Nb2VMoO6 (R3)

Nb2VMoO6 was derived from V3MoO6 (R3) by replacing 66.7% of the V by Nb in an ordered pattern.

How was it computed?
PBEsol: plane-wave DFT (VASP), gave the structure
PET-OMat-S: machine-learned potential, relaxed for itself

Computing times, on virtual CPUs of a shared server
Method | k-points | One run
PBEsol (VASP) | 8×8×8 | 4.4 min on 8 CPUs
PET-OMat-S | n/a | under 1 s on 1 CPU
One run is the wall time to compute the 10-atom cell from scratch, at fixed geometry with those k-points, plus any analysis of its bands, orbitals and charges, which differs between methods.

The density of states is a broadened average over interpolated bands, and can be 20% or more from the value at the Fermi level itself. PBEsol often misses the gap of magnetic compounds like this one. The spins were started parallel, and another order may lie lower.

Where are the atoms?
The crystal is trigonal (R3). Its primitive cell in extended XYZ format, in Å:
10
Lattice="2.4196 1.397 5.2665 -2.4196 1.397 5.2665 0 -2.7939 5.2665" pbc="T T T"
O 0.809 -1.365 6.53
O -1.587 -0.019 6.53
O 0.777 1.383 6.53
O 1.63 0.035 9.273
O -0.785 -1.429 9.273
O -0.845 1.395 9.273
V 0 0 5.342
Nb 0 0 2.55
Nb 0 0 10.468
Mo 0 0 13.228

What is known of its stability?
At 0 K, PET-OMat-S finds it unstable against strain.

What does the calculation predict?
Method | Formation energy (eV/atom) | Spin moment per atom (μB) | Volume per atom (Å³) | Density of states within 0.4 eV of E_F (states/eV per atom)
PBEsol | −2.232 | 0.23 | 10.68 | 0.46
PET-OMat-S | n/a | n/a | 11.85 | n/a

It has no band gap in PBEsol, and the states at the Fermi level are mainly Nb d, V d and Mo d.